Relaxed structures: UPd2Ge2

Films of UPd2Ge2 with (100) faces were cut to different thicknesses. Each has the bulk's composition, and bare surfaces. The in-plane lattice was held at the bulk's, and all atoms relaxed.

UPd2Ge2 (I4/mmm), spin-polarized, not the ground state, relaxed in PBEsol:
{"group": "I4/mmm", "cell": {"a": 4.097, "c": 10.456}, "sites": [["Ge", "4e", 0, 0, 0.3858], ["Pd", "4d", 0, 0.5, 0.25], ["U", "2a", 0, 0, 0]]}

The (100) surface of UPd2Ge2 (I4/mmm), 4.1 Å film, spin-polarized, not the ground state, relaxed in PBEsol:
10
Lattice="10.4563 0 0 0 4.0966 0 0 0 15.0483" pbc="T T F"
Ge 1.446 2.048 6.158
Ge 9.011 2.048 6.158
Pd 2.748 0 6.601
Pd 7.708 0 6.601
U 5.228 2.048 7.265
U 0 0 7.784
Pd 2.48 2.048 8.447
Pd 7.976 2.048 8.447
Ge 3.782 0 8.89
Ge 6.674 0 8.89

The (100) surface of UPd2Ge2 (I4/mmm), 6.1 Å film, spin-polarized, not the ground state, relaxed in PBEsol:
15
Lattice="10.4563 0 0 0 4.0966 0 0 0 17.0965" pbc="T T F"
Ge 1.235 2.048 6.247
Ge 9.221 2.048 6.247
Pd 2.455 0 6.624
Pd 8.001 0 6.624
U 5.228 2.048 6.851
U 0 0 8.548
Ge 3.954 0 8.548
Ge 6.503 0 8.548
Pd 2.412 2.048 8.548
Pd 8.045 2.048 8.548
U 5.228 2.048 10.245
Pd 2.455 0 10.473
Pd 8.001 0 10.473
Ge 1.235 2.048 10.849
Ge 9.221 2.048 10.849

The (100) surface of UPd2Ge2 (I4/mmm), 8.2 Å film, spin-polarized, not the ground state, relaxed in PBEsol:
20
Lattice="10.4563 0 0 0 4.0966 0 0 0 19.1448" pbc="T T F"
Ge 1.274 2.048 6.297
Ge 9.183 2.048 6.297
Pd 2.55 0 6.604
Pd 7.906 0 6.604
U 5.228 2.048 6.852
U 0 0 8.385
Pd 2.587 2.048 8.465
Pd 7.869 2.048 8.465
Ge 4.011 0 8.642
Ge 6.445 0 8.642
Ge 1.217 2.048 10.503
Ge 9.239 2.048 10.503
Pd 2.641 0 10.679
Pd 7.816 0 10.679
U 5.228 2.048 10.76
U 0 0 12.293
Pd 2.678 2.048 12.541
Pd 7.778 2.048 12.541
Ge 3.955 0 12.848
Ge 6.502 0 12.848
